Relaxed structures: TaVS5

Sheets with different numbers of (001) layers were taken from layered TaVS5, stacked as in the bulk. Indices refer to the conventional cell of the ordered crystal (Pmm2). Each sheet stands free in vacuum, and its atoms and in-plane lattice relaxed.

A sheet of TaVS5 (Pmm2), 1 layer, unstable to distortion according to a learned potential, relaxed in PBE+D3(BJ):
7
Lattice="4.7211 0 0 0 4.2373 0 0 0 19.257" pbc="T T F"
S 3.709 2.119 6.55
S 1.349 0 7.641
Ta 3.709 0 7.651
S 3.709 0 9.985
S 1.349 2.119 10.153
V 1.349 0 10.741
S 1.349 0 12.755

A sheet of TaVS5 (Pmm2), 2 layers, relaxed in PBE+D3(BJ):
14
Lattice="4.7141 0 0 0 4.2286 0 0 0 27.6409" pbc="T T F"
S 3.704 2.114 6.517
S 1.347 0 7.632
Ta 3.704 0 7.627
S 3.704 0 9.965
S 1.347 2.114 10.14
V 1.347 0 10.72
S 1.347 0 12.737
S 3.704 2.114 14.916
Ta 3.704 0 16.04
S 1.347 0 16.097
S 3.704 0 18.381
S 1.347 2.114 18.558
V 1.347 0 19.148
S 1.347 0 21.162
